Relaxed structures: Li2TiMoO6

The amount of Zn in Li2TiMoO6 was varied, by putting it in place of one Li atom (6-fold site) in cells of 40 and 20 atoms. In each cell the atoms and the lattice relaxed.

Zn substituting for Li (6-fold site) in Li2TiMoO6 (R3), 12.5% Zn, spin-polarized, relaxed in PBE (Quantum ESPRESSO):
{"group": "R3", "cell": {"a": 10.226, "c": 13.775}, "sites": [["Li", "3a", 0, 0, 0.2222], ["Li", "9b", 0.0026, 0.5013, 0.7117], ["Li", "9b", 0.1668, 0.3357, 0.5579], ["Mo", "3a", 0, 0, 0.4992], ["Mo", "9b", 0.1657, 0.8285, 0.8358], ["O", "9b", 0.0234, 0.167, 0.4368], ["O", "9b", 0.0235, 0.667, 0.4375], ["O", "9b", 0.0263, 0.3545, 0.9361], ["O", "9b", 0.0265, 0.8542, 0.9362], ["O", "9b", 0.1463, 0.6722, 0.9351], ["O", "9b", 0.1464, 0.4797, 0.4387], ["O", "9b", 0.1611, 0.14, 0.6034], ["O", "9b", 0.1669, 0.0233, 0.1044], ["Ti", "3a", 0, 0, 0.9953], ["Ti", "9b", 0.0026, 0.4994, 0.9967], ["Zn", "3a", 0, 0, 0.7178]]}

Zn substituting for Li (6-fold site) in Li2TiMoO6 (R3), 25% Zn, spin-polarized, relaxed in PBE (Quantum ESPRESSO):
20
Lattice="0 0 5.1206 -3.5006 -2.7222 2.5603 7.9626 -5.4235 0" pbc="T T T"
O 4.35 -3.573 0.95
O -0.463 -1.5 1.019
O 4.614 -6.242 1.607
O 1.949 -2.512 1.949
Li 2.625 -5.783 2.56
Zn 6.338 -5.743 2.56
Mo 0.243 -2.72 2.56
Ti 3.982 -2.713 2.56
O -1.744 -2.496 3.165
O 0.363 -0.858 3.497
O 3.531 -4.21 3.571
O 0.621 -3.545 4.143
O 3.74 -6.922 4.153
O 5.937 -5.213 4.481
Mo 4.137 -5.32 5.121
Li 2.383 -3.064 5.121
Li -1.445 -2.957 5.121
Ti 0.009 -0.011 5.121
O 2.232 -5.221 5.72
O -0.215 -4.195 6.71
